Relaxed structures: InAlP2

A uniaxial stress strained InAlP2 along [001]. Positive strain is tensile. Indices refer to the conventional cell of the ordered crystal (P-4m2). The atoms and the rest of the lattice relaxed, so that the only stress is the imposed one.

InAlP2 (P-4m2), -1% uniaxial strain along [001], relaxed in PBEsol (VASP):
{"group": "P-4m2", "cell": {"a": 4.022, "c": 5.608}, "sites": [["Al", "1a", 0, 0, 0], ["In", "1c", 0.5, 0.5, 0.5], ["P", "2g", 0, 0.5, 0.2279]]}

InAlP2 (P-4m2), -2% uniaxial strain along [001], relaxed in PBEsol (VASP):
{"group": "P-4m2", "cell": {"a": 4.036, "c": 5.551}, "sites": [["Al", "1a", 0, 0, 0], ["In", "1c", 0.5, 0.5, 0.5], ["P", "2g", 0, 0.5, 0.2275]]}

InAlP2 (P-4m2), -3% uniaxial strain along [001], relaxed in PBEsol (VASP):
{"group": "P-4m2", "cell": {"a": 4.051, "c": 5.495}, "sites": [["Al", "1a", 0, 0, 0], ["In", "1c", 0.5, 0.5, 0.5], ["P", "2g", 0, 0.5, 0.2271]]}

InAlP2 (P-4m2), -3% uniaxial strain along [001], other dimensions held, relaxed in PBEsol (VASP):
{"group": "P-4m2", "cell": {"a": 4.008, "c": 5.495}, "sites": [["Al", "1a", 0, 0, 0], ["In", "1c", 0.5, 0.5, 0.5], ["P", "2g", 0, 0.5, 0.2271]]}
